Relaxed structures: Si2C3

The amount of B in Si2C3 was varied, by putting it in place of one C atom (site 4 of 4) in cells of 50, 20 and 10 atoms. In each cell the atoms and the lattice relaxed.

Si2C3 (I-4m2), relaxed in PBE (VASP):
{"group": "I-4m2", "cell": {"a": 2.984, "c": 21.438}, "sites": [["C", "2a", 0, 0, 0], ["C", "2c", 0, 0.5, 0.25], ["C", "4f", 0, 0.5, 0.041], ["C", "4f", 0, 0.5, 0.6455], ["Si", "4e", 0, 0, 0.1977], ["Si", "4e", 0, 0, 0.4064]]}

B substituting for C (site 4 of 4) in Si2C3 (I-4m2), 3.33% B, spin-polarized, relaxed in PBE (VASP):
{"group": "I-4", "cell": {"a": 6.68, "c": 21.569}, "sites": [["B", "2a", 0, 0, 0], ["C", "2d", 0, 0.5, 0.75], ["C", "4e", 0, 0, 0.209], ["C", "4e", 0, 0, 0.3953], ["C", "8g", 0.0961, 0.7006, 0.4999], ["C", "8g", 0.1005, 0.2, 0.2498], ["C", "8g", 0.1006, 0.7009, 0.7095], ["C", "8g", 0.1008, 0.7, 0.2906], ["C", "8g", 0.1009, 0.6974, 0.8943], ["C", "8g", 0.1012, 0.6976, 0.1057], ["Si", "4f", 0, 0.5, 0.1572], ["Si", "4f", 0, 0.5, 0.5522], ["Si", "8g", 0.099, 0.1995, 0.6568], ["Si", "8g", 0.1, 0.2004, 0.8435], ["Si", "8g", 0.1013, 0.2031, 0.0538], ["Si", "8g", 0.1019, 0.1995, 0.4477]]}

B substituting for C (site 4 of 4) in Si2C3 (I-4m2), 8.33% B, relaxed in PBE (VASP):
{"group": "C222", "cell": {"a": 4.223, "b": 21.847, "c": 4.223}, "sites": [["B", "2c", 0, 0.5, 0.5], ["C", "2a", 0, 0, 0], ["C", "4g", 0, 0.2096, 0], ["C", "4g", 0, 0.3927, 0], ["C", "4h", 0, 0.1073, 0.5], ["C", "4h", 0, 0.2898, 0.5], ["C", "4k", 0.25, 0.25, 0.7496], ["Si", "8l", 0.247, 0.0552, 0.753], ["Si", "8l", 0.2487, 0.342, 0.2514]]}

B substituting for C (site 4 of 4) in Si2C3 (I-4m2), 16.7% B, spin-polarized, relaxed in PBE (VASP):
10
Lattice="0 -2.9662 0 -2.9662 0 0 1.4831 -1.4831 -11.2386" pbc="T T T"
C 0 -1.483 -10.361
Si 0 -2.966 -9.227
C -1.483 -2.966 -8.108
Si -1.483 -1.483 -6.976
B 0 -1.483 -5.619
Si 0 -2.966 -4.262
C -1.483 -2.966 -3.131
Si -1.483 -1.483 -2.012
C 0 -1.483 -0.878
C 0 0 0
